Hexagonal Y2Co12As7 from first principles

The starting structure is Materials Project mp-1207712.

Method
VASP relaxed the atoms and the lattice in PBE, with PBE PAW potentials (Co, As, Y_sv), a 520 eV cutoff, Gaussian smearing of 0.1 eV and 3×3×7 k-points along the computed cell's own vectors. The spins are collinear and spin–orbit coupling is left out, so no moment has an orbital part. An atom's moment is the part within a sphere round it, so the atoms' moments needn't add up to the cell's. In a test, such moments on V to Ni lay typically 0.2 to 0.4 μB from measured ordered moments. In a test, a search of spin orders like the one below ended with antiparallel spins for three in four known antiferromagnets, and with parallel ones for seven in eight ferromagnets.

Computing times, on virtual CPUs of a shared Intel Xeon server
Method | k-points | Work | Runs | Total CPU time
PBE (VASP) | 3×3×7 | 1 cell of 21 atoms, relaxed | 4 | 3.1 h
A total includes any relaxation, mostly from another method's geometry, and further runs for band edges, spin states, other properties or references, whose cells and meshes can differ.

The PBE formation energy is against the pure elements, each relaxed by the same method, and has no fitted corrections. In a test on known compounds, such values lay typically 0.05 eV per atom from measured enthalpies, and over 0.18 in one case of ten. It doesn't show whether the crystal is stable against other compounds.

Structure
The crystal is hexagonal, P-6 (No. 174), with a = 9.355 Å, c = 3.728 Å. These and the sites are of the conventional cell, and the computed one has 21 atoms.

Element | Site | Position | Spin moment in PBE (μB)
Co | 3j | 0.0579, 0.6231, 0 | 0.49
Co | 3k | 0.1269, 0.2292, 1/2 | 0.98
Co | 3j | 0.2764, 0.1225, 0 | 0.32
Co | 3k | 0.4317, 0.0521, 1/2 | 0.25
As | 1a | 0, 0, 0 | −0.03
As | 3k | 0.4056, 0.2934, 1/2 | −0.01
As | 3j | 0.1157, 0.4070, 0 | −0.01
Y | 1e | 2/3, 1/3, 0 | −0.02
Y | 1d | 1/3, 2/3, 1/2 | −0.01

Results
Net spin moment of the 21-atom cell: PBE gives 5.81 μB
Formation energy: PBE gives −0.464 eV/atom
Volume: PBE gives 13.45 Å³ per atom

In PBE the state given has parallel spins, and no gap or one of under 0.1 eV. Its spins started with sizes of 2.5 μB on Co. The crystal was first relaxed from a start with parallel spins, and two other patterns of signs were then tried at that geometry. The first state is the one given. The nearest other had antiparallel spins that don't cancel, with a net moment of 2.12 μB for this cell, and lay 9 meV per atom of Co above it. So small a difference leaves the true order open. The relaxation kept the symmetry of the atoms and their starting spins. Any distortions of under 0.02 Å were then averaged out.